Relaxed structures: SnGe3

A uniaxial stress strained SnGe3 along [11-20]. Positive strain is tensile. The atoms and the rest of the lattice relaxed, so that the only stress is the imposed one.

SnGe3 (P3m1), relaxed in r2SCAN-L (VASP):
{"group": "P3m1", "cell": {"a": 4.176, "c": 6.908}, "sites": [["Ge", "1a", 0, 0, 0.4511], ["Ge", "1c", "2/3", "1/3", 0.5632], ["Ge", "1c", "2/3", "1/3", 0.9218], ["Sn", "1a", 0, 0, 0.0639]]}

SnGe3 (P3m1), -1% uniaxial strain along [11-20], relaxed in r2SCAN (VASP):
{"group": "Cm", "cell": {"a": 7.229, "b": 4.12, "c": 6.889, "beta": 90.02}, "sites": [["Ge", "2a", 0.0009, 0, 0.5498], ["Ge", "2a", 0.3322, 0, 0.078], ["Ge", "2a", 0.3331, 0, 0.4364], ["Sn", "2a", 0.0006, 0, 0.9358]]}

SnGe3 (P3m1), -1% uniaxial strain along [11-20], relaxed in PBEsol (Quantum ESPRESSO):
{"group": "Cm", "cell": {"a": 7.214, "b": 4.11, "c": 6.877, "beta": 90.04}, "sites": [["Ge", "2a", 0.0009, 0, 0.5495], ["Ge", "2a", 0.3322, 0, 0.0786], ["Ge", "2a", 0.3329, 0, 0.437], ["Sn", "2a", 0.0006, 0, 0.9349]]}

SnGe3 (P3m1), -1% uniaxial strain along [11-20], relaxed in LDA (VASP):
{"group": "Cm", "cell": {"a": 7.155, "b": 4.075, "c": 6.824, "beta": 90.04}, "sites": [["Ge", "2a", 0.0008, 0, 0.5495], ["Ge", "2a", 0.3323, 0, 0.0787], ["Ge", "2a", 0.3328, 0, 0.437], ["Sn", "2a", 0.0008, 0, 0.9348]]}

SnGe3 (P3m1), -2% uniaxial strain along [11-20], relaxed in r2SCAN (VASP):
{"group": "Cm", "cell": {"a": 7.249, "b": 4.078, "c": 6.897, "beta": 90.03}, "sites": [["Ge", "2a", 0.0011, 0, 0.55], ["Ge", "2a", 0.3317, 0, 0.0785], ["Ge", "2a", 0.3321, 0, 0.4362], ["Sn", "2a", 0.0018, 0, 0.9354]]}

SnGe3 (P3m1), -2% uniaxial strain along [11-20], relaxed in PBEsol (Quantum ESPRESSO):
{"group": "Cm", "cell": {"a": 7.239, "b": 4.068, "c": 6.886, "beta": 90.07}, "sites": [["Ge", "2a", 0.0018, 0, 0.5497], ["Ge", "2a", 0.3311, 0, 0.0791], ["Ge", "2a", 0.3324, 0, 0.4368], ["Sn", "2a", 0.0013, 0, 0.9344]]}

SnGe3 (P3m1), -2% uniaxial strain along [11-20], relaxed in LDA (VASP):
{"group": "Cm", "cell": {"a": 7.179, "b": 4.034, "c": 6.832, "beta": 90.07}, "sites": [["Ge", "2a", 0.0016, 0, 0.5497], ["Ge", "2a", 0.3313, 0, 0.0793], ["Ge", "2a", 0.3322, 0, 0.4368], ["Sn", "2a", 0.0016, 0, 0.9342]]}

SnGe3 (P3m1), -2% uniaxial strain along [11-20], relaxed in r2SCAN-L (VASP):
{"group": "Cm", "cell": {"a": 7.274, "b": 4.091, "c": 6.925, "beta": 90.01}, "sites": [["Ge", "2a", 0.0017, 0, 0.5494], ["Ge", "2a", 0.331, 0, 0.0791], ["Ge", "2a", 0.3327, 0, 0.4364], ["Sn", "2a", 0.0013, 0, 0.935]]}

SnGe3 (P3m1), -3% uniaxial strain along [11-20], relaxed in r2SCAN (VASP):
{"group": "Cm", "cell": {"a": 7.269, "b": 4.037, "c": 6.906, "beta": 90.08}, "sites": [["Ge", "2a", 0.0021, 0, 0.5502], ["Ge", "2a", 0.3305, 0, 0.0791], ["Ge", "2a", 0.3319, 0, 0.436], ["Sn", "2a", 0.0022, 0, 0.9348]]}

SnGe3 (P3m1), -3% uniaxial strain along [11-20], relaxed in PBEsol (Quantum ESPRESSO):
{"group": "Cm", "cell": {"a": 7.263, "b": 4.027, "c": 6.896, "beta": 90.11}, "sites": [["Ge", "2a", 0.0027, 0, 0.5498], ["Ge", "2a", 0.3299, 0, 0.0797], ["Ge", "2a", 0.332, 0, 0.4367], ["Sn", "2a", 0.002, 0, 0.9338]]}

SnGe3 (P3m1), -3% uniaxial strain along [11-20], relaxed in LDA (VASP):
{"group": "Cm", "cell": {"a": 7.203, "b": 3.993, "c": 6.843, "beta": 90.11}, "sites": [["Ge", "2a", 0.0028, 0, 0.5499], ["Ge", "2a", 0.3298, 0, 0.0798], ["Ge", "2a", 0.332, 0, 0.4366], ["Sn", "2a", 0.002, 0, 0.9337]]}

SnGe3 (P3m1), -3% uniaxial strain along [11-20], relaxed in r2SCAN-L (VASP):
{"group": "Cm", "cell": {"a": 7.294, "b": 4.049, "c": 6.937, "beta": 90.05}, "sites": [["Ge", "2a", 0.0022, 0, 0.5498], ["Ge", "2a", 0.3302, 0, 0.0797], ["Ge", "2a", 0.3322, 0, 0.4361], ["Sn", "2a", 0.0021, 0, 0.9344]]}

SnGe3 (P3m1), -3% uniaxial strain along [11-20], other dimensions held, relaxed in r2SCAN (VASP):
{"group": "Cm", "cell": {"a": 7.208, "b": 4.037, "c": 6.881, "beta": 90.0}, "sites": [["Ge", "2a", 0.0017, 0, 0.5502], ["Ge", "2a", 0.3309, 0, 0.0793], ["Ge", "2a", 0.3323, 0, 0.436], ["Sn", "2a", 0.0017, 0, 0.9345]]}

SnGe3 (P3m1), -3% uniaxial strain along [11-20], other dimensions held, relaxed in PBEsol (Quantum ESPRESSO):
{"group": "Cm", "cell": {"a": 7.19, "b": 4.027, "c": 6.869, "beta": 90.0}, "sites": [["Ge", "2a", 0.0021, 0, 0.5499], ["Ge", "2a", 0.3306, 0, 0.08], ["Ge", "2a", 0.3323, 0, 0.4367], ["Sn", "2a", 0.0016, 0, 0.9334]]}

SnGe3 (P3m1), -3% uniaxial strain along [11-20], other dimensions held, relaxed in LDA (VASP):
{"group": "Cm", "cell": {"a": 7.129, "b": 3.993, "c": 6.815, "beta": 90.0}, "sites": [["Ge", "2a", 0.0019, 0, 0.5499], ["Ge", "2a", 0.3308, 0, 0.0802], ["Ge", "2a", 0.3321, 0, 0.4367], ["Sn", "2a", 0.0018, 0, 0.9333]]}

SnGe3 (P3m1), -3% uniaxial strain along [11-20], other dimensions held, relaxed in r2SCAN-L (VASP):
{"group": "Cm", "cell": {"a": 7.23, "b": 4.049, "c": 6.907, "beta": 90.0}, "sites": [["Ge", "2a", 0.0019, 0, 0.5496], ["Ge", "2a", 0.3307, 0, 0.08], ["Ge", "2a", 0.3325, 0, 0.4363], ["Sn", "2a", 0.0016, 0, 0.9341]]}
